Relaxed structures: Ti3SnO8

In Ti3SnO8, one O atom in 32 (site 2 of 4) was replaced by N, F or Cl. All runs used one cell of 48 atoms, in which the atoms and the lattice relaxed.

N substituting for O (site 2 of 4) in Ti3SnO8 (P2), 1 in 32, spin-polarized, relaxed in r2SCAN:
48
Lattice="4.5477 5.5878 4.9757 -4.559 5.6024 -4.9816 -4.658 5.5972 4.987" pbc="T T T"
Sn -2.286 6.482 -2.49
O -3.584 5.203 -1.607
O -3.367 8.084 -1.616
O -1.046 3.942 -0.852
O -1.072 9.54 -0.878
O -1.248 6.775 -0.77
O -5.692 9.554 -0.833
Ti -2.315 2.877 -0.006
Ti -0.01 5.591 0.016
Ti -6.896 8.458 0.026
Ti -2.308 8.453 -0.019
Ti -4.611 11.172 0.012
Ti -0.015 11.189 -0.004
O -3.423 6.761 0.776
O -3.552 9.539 0.873
O -1.256 2.494 1.623
O -1.054 5.206 1.617
O -5.865 8.09 1.64
O -1.265 8.085 1.617
O -5.64 10.802 1.61
O -1.033 10.799 1.604
Ti -0.055 3.674 2.512
Sn -2.344 6.482 2.481
Sn 2.278 6.471 2.497
Ti -4.607 9.293 2.502
Ti -0.023 9.277 2.46
Sn -2.341 12.078 2.483
O -3.656 5.213 3.364
O 0.968 5.192 3.369
O -3.391 8.092 3.353
O 1.205 8.086 3.351
O -3.661 10.825 3.35
O -3.405 13.687 3.357
O -1.095 9.537 4.092
O -1.264 6.74 4.198
O 3.336 6.76 4.211
O -1.28 12.356 4.204
Ti -2.267 8.415 4.962
Ti -0.069 11.176 4.971
O 1.16 6.759 5.744
O -3.442 6.747 5.754
N -3.612 9.531 5.831
O -3.451 12.347 5.769
O -3.609 15.13 5.848
O 0.999 9.532 5.854
O -1.294 8.068 6.61
O -1.124 10.766 6.568
Ti -0.068 9.271 7.488

N substituting for O (site 2 of 4) in Ti3SnO8 (P2), 1 in 32, spin-polarized, relaxed in PBEsol:
48
Lattice="4.5398 5.5772 4.96 -4.5528 5.5949 -4.9679 -4.6576 5.5879 4.9768" pbc="T T T"
Sn -2.282 6.467 -2.483
O -3.581 5.186 -1.597
O -3.365 8.072 -1.606
O -1.069 9.527 -0.879
O -1.04 3.937 -0.849
O -1.247 6.767 -0.755
O -5.685 9.544 -0.834
Ti -2.319 2.878 -0.005
Ti -0.011 5.575 0.016
Ti -2.311 8.446 -0.022
Ti -6.885 8.453 0.028
Ti -4.613 11.153 0.011
Ti -0.017 11.169 -0.007
O -3.426 6.753 0.768
O -3.551 9.523 0.877
O -1.257 2.494 1.613
O -1.052 5.191 1.612
O -5.859 8.077 1.635
O -1.266 8.074 1.606
O -5.635 10.774 1.605
O -1.03 10.775 1.595
Ti -0.028 9.257 2.449
Ti -0.051 3.67 2.495
Sn -2.344 6.471 2.477
Sn 2.274 6.453 2.488
Ti -4.603 9.275 2.497
Sn -2.341 12.054 2.476
O 1.2 8.075 3.345
O -3.664 10.802 3.346
O -3.665 5.201 3.354
O 0.965 5.176 3.366
O -3.39 8.084 3.354
O -3.405 13.667 3.355
O -1.096 9.524 4.073
O -1.262 6.735 4.197
O 3.331 6.753 4.208
O -1.281 12.341 4.201
Ti -2.277 8.419 4.959
Ti -0.073 11.151 4.954
O -3.442 6.744 5.731
O 1.153 6.753 5.718
O -3.455 12.332 5.746
N -3.612 9.521 5.826
O 0.989 9.517 5.842
O -3.611 15.109 5.833
O -1.14 10.727 6.54
O -1.293 8.051 6.592
Ti -0.074 9.247 7.472

N substituting for O (site 2 of 4) in Ti3SnO8 (P2), 1 in 32, spin-polarized, relaxed in HSE06:
48
Lattice="4.5361 5.5689 4.9606 -4.5448 5.5802 -4.9653 -4.6436 5.5761 4.972" pbc="T T T"
Sn -2.279 6.458 -2.482
O -3.58 5.186 -1.602
O -3.353 8.06 -1.61
O -1.065 9.501 -0.873
O -1.041 3.925 -0.847
O -1.247 6.748 -0.766
O -5.674 9.514 -0.828
Ti -2.305 2.864 -0.006
Ti -0.008 5.571 0.016
Ti -6.875 8.423 0.025
Ti -2.295 8.42 -0.017
Ti -4.591 11.126 0.015
Ti -0.011 11.146 -0.002
O -3.408 6.732 0.771
O -3.542 9.502 0.87
O -1.255 2.489 1.619
O -1.043 5.189 1.613
O -5.851 8.066 1.636
O -1.262 8.062 1.614
O -5.614 10.765 1.607
O -1.021 10.762 1.6
Ti -0.056 3.661 2.509
Sn 2.273 6.448 2.491
Sn -2.337 6.457 2.472
Ti -0.02 9.245 2.455
Ti -4.593 9.259 2.495
Sn -2.332 12.032 2.477
O -3.379 8.067 3.341
O 1.206 8.064 3.342
O -3.654 10.786 3.341
O -3.392 13.642 3.347
O -3.649 5.195 3.355
O 0.961 5.176 3.359
O -1.09 9.499 4.083
O -1.261 6.712 4.186
O 3.324 6.733 4.2
O -1.277 12.308 4.194
Ti -2.256 8.375 4.942
Ti -0.065 11.136 4.959
O -3.43 6.716 5.735
O 1.159 6.731 5.725
N -3.605 9.492 5.811
O 0.998 9.495 5.835
O -3.437 12.296 5.751
O -3.598 15.07 5.831
O -1.294 8.048 6.589
O -1.105 10.735 6.552
Ti -0.066 9.24 7.463

F substituting for O (site 2 of 4) in Ti3SnO8 (P2), 1 in 32, relaxed in r2SCAN:
48
Lattice="4.5419 5.5857 4.9895 -4.5528 5.5963 -4.9914 -4.6592 5.5947 5.0077" pbc="T T T"
Sn -2.31 6.491 -2.512
O -3.58 5.207 -1.61
O -3.358 8.099 -1.64
O -1.077 9.541 -0.88
O -1.04 3.957 -0.845
O -1.227 6.786 -0.789
O -5.697 9.525 -0.849
Ti -0.057 5.619 -0.054
Ti -2.306 2.871 0.008
Ti -2.312 8.468 0.005
Ti -0.023 11.169 -0.01
Ti -4.574 11.143 0.062
O -3.392 6.764 0.747
O -3.558 9.558 0.883
O -1.256 2.503 1.65
O -0.99 5.188 1.597
O -1.266 8.08 1.625
O -5.638 10.813 1.633
O -1.034 10.799 1.611
O -5.871 8.088 1.665
Sn -2.332 6.46 2.457
Sn 2.264 6.471 2.51
Ti -4.635 9.263 2.528
Ti -0.023 9.281 2.484
Sn -2.332 12.07 2.508
Ti -0.122 3.68 2.632
O -3.395 8.075 3.347
O -3.63 5.21 3.382
O 0.949 5.198 3.39
O 1.201 8.084 3.365
O -3.64 10.8 3.408
O -3.416 13.668 3.371
O -1.114 9.522 4.123
O -1.27 6.752 4.208
O 3.325 6.756 4.232
O -1.274 12.34 4.23
Ti -2.215 8.299 4.925
Ti -0.073 11.161 4.998
Ti -2.426 13.983 5.036
O -3.455 6.763 5.758
O 1.154 6.761 5.773
O -3.451 12.335 5.778
F -3.56 9.51 5.861
O 1.007 9.534 5.873
O -3.609 15.122 5.875
O -1.325 8.083 6.624
O -1.096 10.795 6.611
Ti -0.084 9.291 7.506

F substituting for O (site 2 of 4) in Ti3SnO8 (P2), 1 in 32, relaxed in PBEsol:
48
Lattice="4.535 5.5793 4.9767 -4.546 5.5906 -4.9794 -4.6578 5.5883 4.9999" pbc="T T T"
Sn -2.307 6.48 -2.506
O -3.58 5.193 -1.601
O -3.355 8.093 -1.629
O -1.075 9.531 -0.882
O -1.04 3.954 -0.848
O -1.224 6.786 -0.776
O -5.693 9.513 -0.845
Ti -0.057 5.611 -0.055
Ti -2.302 2.873 0.008
Ti -2.31 8.464 0.005
Ti -0.024 11.152 -0.01
Ti -4.569 11.127 0.063
O -3.39 6.763 0.734
O -3.555 9.547 0.886
O -1.255 2.506 1.642
O -0.982 5.173 1.59
O -1.264 8.076 1.617
O -5.63 10.793 1.629
O -1.032 10.779 1.605
O -5.866 8.084 1.658
Sn -2.331 6.448 2.45
Sn 2.262 6.461 2.504
Ti -4.631 9.254 2.524
Ti -0.025 9.27 2.48
Sn -2.331 12.055 2.503
Ti -0.123 3.674 2.629
O -3.395 8.07 3.345
O -3.631 5.197 3.382
O 0.942 5.184 3.385
O 1.195 8.08 3.362
O -3.642 10.781 3.405
O -3.417 13.657 3.37
O -1.115 9.512 4.113
O -1.269 6.745 4.21
O 3.32 6.755 4.233
O -1.275 12.331 4.233
Ti -2.216 8.29 4.916
Ti -0.076 11.145 4.987
Ti -2.428 13.971 5.028
O -3.456 6.759 5.738
O 1.148 6.759 5.748
O -3.452 12.326 5.757
F -3.558 9.496 5.851
O 1.003 9.524 5.865
O -3.611 15.107 5.868
O -1.326 8.078 6.607
O -1.093 10.777 6.596
Ti -0.086 9.282 7.489

F substituting for O (site 2 of 4) in Ti3SnO8 (P2), 1 in 32, relaxed in HSE06:
48
Lattice="4.5255 5.5655 4.9733 -4.5398 5.5805 -4.9771 -4.6502 5.5772 4.9953" pbc="T T T"
Sn -2.307 6.469 -2.507
O -3.576 5.192 -1.605
O -3.35 8.081 -1.633
O -1.077 9.509 -0.878
O -1.037 3.944 -0.842
O -1.228 6.764 -0.783
O -5.684 9.492 -0.846
Ti -0.064 5.602 -0.055
Ti -2.298 2.86 0.007
Ti -2.304 8.439 0.003
Ti -0.029 11.129 -0.011
Ti -4.564 11.104 0.065
O -3.385 6.74 0.741
O -3.551 9.526 0.881
O -1.257 2.502 1.647
O -0.984 5.175 1.593
O -1.27 8.061 1.617
O -5.62 10.781 1.628
O -1.029 10.771 1.607
O -5.86 8.068 1.663
Sn -2.33 6.441 2.448
Sn 2.256 6.446 2.502
Ti -4.62 9.235 2.52
Ti -0.025 9.253 2.48
Sn -2.331 12.033 2.501
Ti -0.125 3.669 2.632
O -3.389 8.057 3.336
O -3.63 5.195 3.371
O 0.937 5.181 3.381
O 1.199 8.062 3.355
O -3.644 10.771 3.397
O -3.412 13.63 3.359
O -1.116 9.483 4.105
O -1.272 6.729 4.198
O 3.31 6.731 4.223
O -1.279 12.295 4.219
Ti -2.205 8.264 4.914
Ti -0.08 11.122 4.982
Ti -2.428 13.935 5.029
O -3.445 6.736 5.737
O 1.147 6.733 5.755
F -3.552 9.475 5.844
O -3.446 12.297 5.757
O 0.999 9.497 5.854
O -3.606 15.071 5.858
O -1.33 8.059 6.606
O -1.093 10.761 6.59
Ti -0.082 9.262 7.482

Cl substituting for O (site 2 of 4) in Ti3SnO8 (P2), 1 in 32, relaxed in r2SCAN:
48
Lattice="4.515 5.591 5.011 -4.6093 5.6548 -4.9967 -4.7483 5.6681 5.0588" pbc="T T T"
Sn -2.378 6.546 -2.525
O -3.648 5.269 -1.611
O -3.477 8.157 -1.618
O -1.159 9.607 -0.885
O -1.099 4.006 -0.846
O -1.34 6.889 -0.798
O -5.832 9.613 -0.743
Ti -0.162 5.733 -0.061
Ti -2.367 2.918 0.023
Ti -2.409 8.55 0.014
Ti -4.662 11.178 0.15
O -3.485 6.843 0.733
O -3.664 9.637 0.94
O -1.072 5.249 1.608
O -1.359 8.156 1.627
O -1.124 10.892 1.633
O -1.313 2.543 1.69
O -5.99 8.19 1.726
O -5.772 10.916 1.688
Sn -2.436 6.503 2.426
Sn 2.217 6.488 2.542
Ti -0.084 9.348 2.502
Sn -2.451 12.166 2.545
Ti -4.74 9.347 2.614
Ti -0.222 3.687 2.749
O -3.698 5.267 3.422
O -3.453 8.139 3.365
O 1.142 8.134 3.393
O -3.816 10.951 3.433
O -3.554 13.787 3.433
O 0.898 5.218 3.463
O -1.153 9.56 4.148
O -1.282 6.702 4.155
O 3.293 6.785 4.256
O -1.417 12.4 4.284
Ti -2.12 8.18 4.878
Ti 4.481 5.578 4.995
Ti -0.205 11.23 5.03
Ti -2.613 14.091 5.134
O -3.491 6.784 5.767
O 1.108 6.798 5.805
O 0.928 9.589 5.919
Cl -3.528 9.675 5.949
O -3.622 12.502 5.865
O -3.783 15.255 5.941
O -1.341 8.093 6.65
O -1.146 10.921 6.691
Ti -0.152 9.363 7.566

Cl substituting for O (site 2 of 4) in Ti3SnO8 (P2), 1 in 32, relaxed in PBEsol:
48
Lattice="4.5083 5.5837 4.9983 -4.5994 5.6425 -4.9812 -4.7448 5.6582 5.052" pbc="T T T"
Sn -2.373 6.532 -2.515
O -3.645 5.251 -1.598
O -3.47 8.145 -1.604
O -1.153 9.591 -0.884
O -1.092 3.998 -0.842
O -1.336 6.884 -0.78
O -5.826 9.596 -0.734
Ti -0.156 5.717 -0.064
Ti -2.362 2.915 0.024
Ti -2.405 8.542 0.014
Ti -4.653 11.153 0.156
O -3.481 6.837 0.722
O -3.658 9.617 0.95
O -1.058 5.227 1.606
O -1.355 8.146 1.623
O -1.118 10.864 1.63
O -1.31 2.543 1.679
O -5.983 8.179 1.723
O -5.759 10.888 1.692
Sn -2.433 6.483 2.418
Sn 2.214 6.473 2.537
Ti -0.087 9.329 2.498
Sn -2.446 12.141 2.544
Ti -4.741 9.329 2.611
Ti -0.226 3.682 2.745
O -3.697 5.252 3.425
O -3.449 8.133 3.369
O 1.138 8.125 3.391
O -3.815 10.925 3.438
O -3.55 13.767 3.433
O 0.894 5.197 3.464
O -1.153 9.549 4.141
O -1.277 6.688 4.156
O 3.289 6.781 4.258
O -1.413 12.386 4.29
Ti -2.124 8.167 4.863
Ti 4.476 5.566 4.982
Ti -0.202 11.207 5.018
Ti -2.615 14.07 5.123
O -3.489 6.781 5.747
O 1.104 6.793 5.78
O -3.62 12.483 5.846
O 0.926 9.576 5.911
Cl -3.52 9.661 5.948
O -3.781 15.232 5.938
O -1.34 8.088 6.633
O -1.14 10.893 6.676
Ti -0.16 9.35 7.544

Cl substituting for O (site 2 of 4) in Ti3SnO8 (P2), 1 in 32, relaxed in HSE06:
48
Lattice="4.4978 5.5704 4.9935 -4.5953 5.6386 -4.9813 -4.738 5.6501 5.045" pbc="T T T"
Sn -2.373 6.523 -2.521
O -3.641 5.254 -1.607
O -3.467 8.14 -1.611
O -1.158 9.574 -0.881
O -1.095 3.991 -0.842
O -1.339 6.864 -0.793
O -5.818 9.58 -0.743
Ti -0.169 5.71 -0.063
Ti -2.36 2.906 0.021
Ti -2.401 8.518 0.011
Ti -4.649 11.137 0.15
O -3.476 6.817 0.728
O -3.655 9.606 0.938
O -1.066 5.236 1.603
O -1.361 8.136 1.62
O -1.117 10.862 1.628
O -1.313 2.541 1.686
O -5.978 8.169 1.724
O -5.752 10.882 1.682
Sn -2.433 6.483 2.418
Sn 2.208 6.463 2.53
Ti -0.084 9.319 2.495
Sn -2.448 12.127 2.537
Ti -4.725 9.319 2.605
Ti -0.225 3.676 2.745
O -3.698 5.252 3.41
O -3.448 8.12 3.356
O 1.138 8.111 3.381
O -3.815 10.917 3.424
O -3.549 13.748 3.42
O 0.886 5.2 3.453
O -1.286 6.683 4.148
O -1.154 9.521 4.127
O 3.276 6.756 4.245
O -1.417 12.353 4.27
Ti -2.116 8.152 4.867
Ti 4.46 5.556 4.977
Ti -0.211 11.19 5.014
Ti -2.614 14.043 5.125
O -3.484 6.761 5.746
O 1.101 6.769 5.786
O -3.614 12.462 5.839
Cl -3.524 9.648 5.933
O 0.921 9.55 5.9
O -3.778 15.204 5.923
O -1.35 8.071 6.63
O -1.145 10.882 6.665
Ti -0.152 9.33 7.541
